Relaxed structures: MnAl6

In MnAl6, one Al atom in 36 (site 1 of 3) was replaced by Si or Cd. All runs used one cell of 42 atoms, in which the atoms and the lattice relaxed.

Si substituting for Al (site 1 of 3) in MnAl6 (Cmcm), 1 in 36, relaxed in r2SCAN:
{"group": "C2", "cell": {"a": 19.269, "b": 7.449, "c": 8.687, "beta": 90.15}, "sites": [["Al", "2a", 0, 0.1748, 0], ["Al", "2b", 0, 0.1738, 0.5], ["Al", "2b", 0, 0.8241, 0.5], ["Al", "4c", 0.0447, 0.5004, 0.6086], ["Al", "4c", 0.052, 0.5062, 0.9123], ["Al", "4c", 0.0706, 0.3166, 0.2454], ["Al", "4c", 0.0709, 0.6826, 0.2434], ["Al", "4c", 0.0959, 0.1837, 0.7525], ["Al", "4c", 0.0967, 0.8169, 0.7531], ["Al", "4c", 0.1177, 0.9989, 0.3988], ["Al", "4c", 0.12, 0.9987, 0.0965], ["Al", "4c", 0.1629, 0.3261, 0.4997], ["Al", "4c", 0.1631, 0.6731, 0.4996], ["Al", "4c", 0.1699, 0.3253, 0.9996], ["Al", "4c", 0.1717, 0.6739, 0.9991], ["Al", "4c", 0.2126, 0.9998, 0.8918], ["Al", "4c", 0.217, 0.0003, 0.5895], ["Al", "4c", 0.2369, 0.1826, 0.2562], ["Al", "4c", 0.2375, 0.817, 0.2557], ["Mn", "4c", 0.0133, 0.9956, 0.2422], ["Mn", "4c", 0.1529, 0.5006, 0.7498], ["Mn", "4c", 0.18, 0.5, 0.2498], ["Si", "2a", 0, 0.831, 0]]}

Si substituting for Al (site 1 of 3) in MnAl6 (Cmcm), 1 in 36, relaxed in PBEsol:
{"group": "C2", "cell": {"a": 19.309, "b": 7.454, "c": 8.704, "beta": 90.15}, "sites": [["Al", "2a", 0, 0.1753, 0], ["Al", "2b", 0, 0.1733, 0.5], ["Al", "2b", 0, 0.8245, 0.5], ["Al", "4c", 0.0451, 0.5001, 0.607], ["Al", "4c", 0.051, 0.5066, 0.9099], ["Al", "4c", 0.071, 0.3171, 0.2465], ["Al", "4c", 0.0712, 0.6819, 0.2446], ["Al", "4c", 0.0956, 0.1832, 0.7522], ["Al", "4c", 0.0964, 0.8175, 0.7531], ["Al", "4c", 0.118, 0.9989, 0.3987], ["Al", "4c", 0.1198, 0.9985, 0.0964], ["Al", "4c", 0.1637, 0.3261, 0.4999], ["Al", "4c", 0.1638, 0.673, 0.4998], ["Al", "4c", 0.1692, 0.3256, 0.9998], ["Al", "4c", 0.1709, 0.6736, 0.9994], ["Al", "4c", 0.2129, 0.9998, 0.8937], ["Al", "4c", 0.2162, 0.0004, 0.5919], ["Al", "4c", 0.2372, 0.1821, 0.2548], ["Al", "4c", 0.2378, 0.8175, 0.2543], ["Mn", "4c", 0.0136, 0.9957, 0.2425], ["Mn", "4c", 0.1525, 0.5005, 0.7501], ["Mn", "4c", 0.1804, 0.4999, 0.2499], ["Si", "2a", 0, 0.8311, 0]]}

Si substituting for Al (site 1 of 3) in MnAl6 (Cmcm), 1 in 36, relaxed in HSE06:
{"group": "C2", "cell": {"a": 19.267, "b": 7.456, "c": 8.689, "beta": 90.13}, "sites": [["Al", "2a", 0, 0.1735, 0], ["Al", "2b", 0, 0.1729, 0.5], ["Al", "2b", 0, 0.8258, 0.5], ["Al", "4c", 0.0458, 0.5004, 0.6049], ["Al", "4c", 0.0498, 0.5058, 0.906], ["Al", "4c", 0.0717, 0.3168, 0.2472], ["Al", "4c", 0.0719, 0.6823, 0.2464], ["Al", "4c", 0.0951, 0.1835, 0.7516], ["Al", "4c", 0.0956, 0.8171, 0.7531], ["Al", "4c", 0.1185, 0.9989, 0.3979], ["Al", "4c", 0.1197, 0.9984, 0.0968], ["Al", "4c", 0.1646, 0.3269, 0.4998], ["Al", "4c", 0.1648, 0.6725, 0.4999], ["Al", "4c", 0.1683, 0.3266, 0.9998], ["Al", "4c", 0.1696, 0.6726, 0.9997], ["Al", "4c", 0.2132, 0.9998, 0.8956], ["Al", "4c", 0.2153, 0.0007, 0.5948], ["Al", "4c", 0.238, 0.1826, 0.2534], ["Al", "4c", 0.2385, 0.8173, 0.2529], ["Mn", "4c", 0.0143, 0.9961, 0.2428], ["Mn", "4c", 0.1519, 0.5008, 0.7503], ["Mn", "4c", 0.181, 0.4999, 0.2496], ["Si", "2a", 0, 0.8293, 0]]}

Cd substituting for Al (site 1 of 3) in MnAl6 (Cmcm), 1 in 36, relaxed in r2SCAN:
{"group": "C2", "cell": {"a": 19.184, "b": 7.501, "c": 8.82, "beta": 90.17}, "sites": [["Al", "2a", 0, 0.8338, 0], ["Al", "2b", 0, 0.1686, 0.5], ["Al", "2b", 0, 0.8239, 0.5], ["Al", "4c", 0.0455, 0.5113, 0.1072], ["Al", "4c", 0.0479, 0.4972, 0.4025], ["Al", "4c", 0.0715, 0.6827, 0.7489], ["Al", "4c", 0.0718, 0.3154, 0.7412], ["Al", "4c", 0.0954, 0.183, 0.2549], ["Al", "4c", 0.0959, 0.8172, 0.2515], ["Al", "4c", 0.1202, 0.9979, 0.5977], ["Al", "4c", 0.1202, 0.9982, 0.8941], ["Al", "4c", 0.166, 0.6728, 0.9998], ["Al", "4c", 0.1665, 0.3278, 0.9997], ["Al", "4c", 0.1683, 0.6716, 0.4995], ["Al", "4c", 0.1687, 0.326, 0.4994], ["Al", "4c", 0.2133, 0.9995, 0.3962], ["Al", "4c", 0.2134, 0.0003, 0.0987], ["Al", "4c", 0.2376, 0.8159, 0.7513], ["Al", "4c", 0.2378, 0.183, 0.7516], ["Cd", "2a", 0, 0.1916, 0], ["Mn", "4c", 0.0147, 0.9929, 0.7416], ["Mn", "4c", 0.1529, 0.4991, 0.2499], ["Mn", "4c", 0.181, 0.4991, 0.75]]}

Cd substituting for Al (site 1 of 3) in MnAl6 (Cmcm), 1 in 36, relaxed in PBEsol:
{"group": "C2", "cell": {"a": 19.221, "b": 7.505, "c": 8.826, "beta": 90.12}, "sites": [["Al", "2a", 0, 0.8345, 0], ["Al", "2b", 0, 0.1685, 0.5], ["Al", "2b", 0, 0.824, 0.5], ["Al", "4c", 0.0458, 0.5108, 0.1059], ["Al", "4c", 0.0475, 0.4971, 0.4016], ["Al", "4c", 0.0717, 0.6821, 0.7496], ["Al", "4c", 0.0719, 0.3159, 0.7426], ["Al", "4c", 0.095, 0.1824, 0.2535], ["Al", "4c", 0.0956, 0.8177, 0.2515], ["Al", "4c", 0.12, 0.9988, 0.8955], ["Al", "4c", 0.1204, 0.9979, 0.5986], ["Al", "4c", 0.1663, 0.6728, 0.9998], ["Al", "4c", 0.1665, 0.3279, 0.9998], ["Al", "4c", 0.1679, 0.6713, 0.4997], ["Al", "4c", 0.1684, 0.3261, 0.4995], ["Al", "4c", 0.2132, 0.9995, 0.3967], ["Al", "4c", 0.2133, 0.0003, 0.0991], ["Al", "4c", 0.2378, 0.8165, 0.751], ["Al", "4c", 0.2381, 0.1824, 0.7513], ["Cd", "2a", 0, 0.1915, 0], ["Mn", "4c", 0.0151, 0.9929, 0.7419], ["Mn", "4c", 0.1525, 0.4992, 0.25], ["Mn", "4c", 0.1814, 0.4991, 0.75]]}

Cd substituting for Al (site 1 of 3) in MnAl6 (Cmcm), 1 in 36, relaxed in HSE06:
{"group": "C2", "cell": {"a": 19.183, "b": 7.511, "c": 8.816, "beta": 90.14}, "sites": [["Al", "2a", 0, 0.8347, 0], ["Al", "2b", 0, 0.1677, 0.5], ["Al", "2b", 0, 0.8256, 0.5], ["Al", "4c", 0.0454, 0.5107, 0.1066], ["Al", "4c", 0.0469, 0.4972, 0.4008], ["Al", "4c", 0.0724, 0.6829, 0.7496], ["Al", "4c", 0.0728, 0.3155, 0.7424], ["Al", "4c", 0.0941, 0.1827, 0.2544], ["Al", "4c", 0.0945, 0.8172, 0.251], ["Al", "4c", 0.1203, 0.9983, 0.8946], ["Al", "4c", 0.1209, 0.998, 0.5993], ["Al", "4c", 0.166, 0.672, 0.9999], ["Al", "4c", 0.1664, 0.329, 0.9998], ["Al", "4c", 0.1683, 0.6703, 0.4996], ["Al", "4c", 0.1683, 0.3272, 0.4994], ["Al", "4c", 0.2127, 0.9997, 0.3957], ["Al", "4c", 0.213, 0.0002, 0.0993], ["Al", "4c", 0.2387, 0.8163, 0.7516], ["Al", "4c", 0.2389, 0.1828, 0.7514], ["Cd", "2a", 0, 0.1906, 0], ["Mn", "4c", 0.0158, 0.9923, 0.7405], ["Mn", "4c", 0.1519, 0.4993, 0.2503], ["Mn", "4c", 0.182, 0.4992, 0.75]]}
